PdIrGeSi (P4mm)

PdIrGeSi was built from RuIrGeSi (P4mm; itself made from RuSi by substitution) by replacing Ru by Pd.

r2SCAN: meta-GGA DFT (our DFT code), gave the structure
HSE06: hybrid DFT (our DFT code), relaxed for itself

Computing times, on virtual CPUs of a shared AMD EPYC server
Method | k-points | One run
r2SCAN (our DFT code) | 14×14×6 | 61 s on 1 CPU
r2SCAN (VASP) | 14×14×6 | not given
r2SCAN+SOC (our DFT code) | 14×14×6 | 2.1 min on 1 CPU
HSE06 (our DFT code) | 11×11×5 | 47 s on 4 CPUs
One run is the wall time to compute the 4-atom cell from scratch, at fixed geometry with those k-points, plus any analysis of its bands, orbitals and charges, which differs between methods.

A machine-learned potential finds that this structure, once disturbed, distorts and gains at least 137 meV per atom. The plasma energy is the unscreened one, from the bands' slopes on the Fermi surface, which was sampled on a fine grid of its own, and not on the k-mesh. It is not the plasmon's energy, which is shifted by transitions between bands. Among metals that have been measured, Drude fits to optical data mostly come within 10% of such values for simple and noble metals. They are up to about 40% lower for transition metals and their compounds, and lower still for strongly correlated ones. The mean over directions is a root mean square. Spin-orbit coupling can matter with Ir: in tests on metals with 5d elements, it lowered the plasma energy by 5% typically and 17% at most. The product ρλ of resistivity and mean free path follows from the Fermi surface alone, which was sampled on a fine grid of its own, and not on the k-mesh. It assumes one mean free path λ for all electrons, and gives neither ρ nor λ by itself. The smaller it is, the less resistivity a thin film's or wire's surfaces add. As a guide to real films it is rough: among metals that have been measured, fits to resistivity against thickness match it for some, and are larger for most, at times tenfold. The mean over directions is a harmonic one. Spin-orbit coupling can matter with Ir: in tests on W and Pt, it raised ρλ by 10 to 25%. HSE06 tends to make a metal's bands too wide and its moments too large, so a GGA is often nearer to measurement.

{"space_group": "P4mm (No. 99)", "abc_angstrom": [2.891, 2.891, 7.15], "angles": [90, 90, 90], "sites": [["Si", "1b", 0.5, 0.5, 0.7606], ["Ge", "1b", 0.5, 0.5, 0.236], ["Pd", "1a", 0, 0, 0.5515], ["Ir", "1a", 0, 0, 0.9518]]}

At 0 K, PBEsol in our DFT code finds it unstable, with imaginary vibration at the zone centre (down to 36i cm⁻¹).

Property | r2SCAN | HSE06
Formation energy (eV/atom) | −0.196 | −0.335
Volume per atom (Å³) | 14.94 | 14.89
Drude plasma energy (mean over directions), in eV | 5.23 | n/a
Resistivity times mean free path, ρλ (mean over directions), in 10⁻¹⁶ Ω m² | 12.1 | n/a

It has no band gap in r2SCAN. It has none in HSE06 either.